Computed properties of ZrTaNbMoS8 (Pm)

This crystal was built from ZrTa2MoS8 (Cm; itself made from MoS2 by substitution) by making a 2 + 2 superlattice of Ta and Nb (100) planes (on the ordered crystal's own axes).

Method
VASP relaxed the cell in r2SCAN+D3(BJ), with PBE PAW potentials (S, Zr_sv, Nb_sv, Mo_sv, Ta_pv), a 450 eV cutoff, Gaussian smearing of 0.1 eV. That geometry also served for the hybrid HSE06+D3(BJ) (VASP).

Computing times, on virtual CPUs of a shared AMD EPYC server
Method | k-points | One run
r2SCAN+D3(BJ) (VASP) | 10×6×1 | 18 min on 16 CPUs
HSE06+D3(BJ) (VASP) | 5×3×1 | 73 min on 16 CPUs
One run is the wall time to compute the 24-atom cell from scratch, at fixed geometry with those k-points, plus any analysis of its bands, orbitals and charges, which differs between methods.

The formation energy's elemental references include the S8 molecule. The density of states is a broadened average over interpolated bands, and can be 20% or more from the value at the Fermi level itself. The spins were started parallel, and another order may lie lower.

Structure
The crystal is monoclinic (Pm). Its primitive cell in POSCAR format:
ZrTaNbMoS8
1.0
0 -3.3439 0
-5.8137 0 -0.0007
0.0494 0 -24.4152
S Zr Mo Nb Ta
16 2 2 2 2
Direct
0.5 0.1721 0.6864
0 0.6704 0.1862
0 0.3437 0.8085
0.5 0.8432 0.3093
0.5 0.1721 0.5639
0 0.6703 0.0635
0 0.3449 0.9408
0.5 0.8445 0.4413
0 0.6624 0.6875
0.5 0.164 0.1872
0.5 0.8242 0.8109
0 0.3218 0.3116
0 0.6605 0.5626
0.5 0.1622 0.0624
0.5 0.8246 0.9385
0 0.3224 0.4391
0.5 0.1737 0.8748
0 0.6699 0.3754
0 0.3362 0.6253
0.5 0.835 0.125
0 0.6636 0.8746
0.5 0.8294 0.625
0.5 0.1588 0.3754
0 0.3302 0.1247

Properties
Property | Method and value
Formation energy (eV/atom) | r2SCAN+D3(BJ) gives −1.256
Spin moment per atom (μB) | r2SCAN+D3(BJ) gives 0.00, HSE06+D3(BJ) gives 0.11
Volume per atom (Å³) | r2SCAN+D3(BJ) gives 19.78
Density of states within 0.4 eV of E_F (states/eV per atom) | r2SCAN+D3(BJ) gives 0.50

It has no band gap in r2SCAN+D3(BJ), and the states at the Fermi level are mainly Nb d, S p and Ta d.